Magnetic moments of Gd3Cu8In (P63/mmc)

The starting structure is that of Er3Ni8Al (P63/mmc), with Er replaced by Gd, Al replaced by In, and Ni replaced by Cu.

VASP relaxed the atoms and the lattice in PBE+U, with PBE PAW potentials (Cu, In_d, Gd), a 520 eV cutoff, Gaussian smearing of 0.1 eV, U = 6 eV on Gd f and 6×6×2 k-points along the computed cell's own vectors. The spins are collinear and spin–orbit coupling is left out, so no moment has an orbital part. An atom's moment is the part within a sphere round it, so the atoms' moments needn't add up to the cell's. In a test, a search of spin orders like the one below ended with antiparallel spins for three in four known antiferromagnets, and with parallel ones for seven in eight ferromagnets.

Computing times, on virtual CPUs of a shared Intel Xeon server
Method | k-points | Work | Runs | Total CPU time
PBE+U (VASP) | 6×6×2 | 1 cell of 24 atoms, relaxed | 5 | 68 h
A total includes any relaxation, mostly from another method's geometry, and further runs for band edges, spin states, other properties or references, whose cells and meshes can differ.

The PBE+U formation energy is against the pure elements, each relaxed by the same method, and has no fitted corrections. In a test on known compounds, such values lay typically 0.05 eV per atom from measured enthalpies, and over 0.18 in one case of ten. It doesn't show whether the crystal is stable against other compounds.

Property | Method and value
Net spin moment of the 24-atom cell | PBE+U gives 45.42 μB
Formation energy | PBE+U gives −0.168 eV/atom
Volume | PBE+U gives 17.58 Å³ per atom

In PBE+U the state given has parallel spins, and no gap or one of under 0.1 eV. Its spins started with sizes of 7 μB on Gd. The crystal was first relaxed from a start with parallel spins, and two other patterns of signs were then tried at that geometry. The first state is the one given. The nearest other had antiparallel spins that don't cancel, with a net moment of 30.23 μB for this cell, and lay 11 meV per atom of Gd above it. An order that wasn't tried may lie lower. The relaxation kept the symmetry of the atoms and their starting spins. Any distortions of under 0.02 Å were then averaged out.

The crystal is hexagonal, P63/mmc (No. 194), with a = 5.284 Å, c = 17.445 Å. These and the sites are of the conventional cell, and the computed one has 24 atoms.

Element | Site | Position | Spin moment in PBE+U (μB)
Cu | 12k | 0.1696, 0.3391, 0.1343 | 0.02
Cu | 2c | 1/3, 2/3, 1/4 | 0.02
Cu | 2b | 0, 0, 1/4 | 0.02
In | 2a | 0, 0, 0 | −0.01
Gd | 4f | 2/3, 1/3, 0.0501 | 7.03
Gd | 2d | 2/3, 1/3, 1/4 | 7.00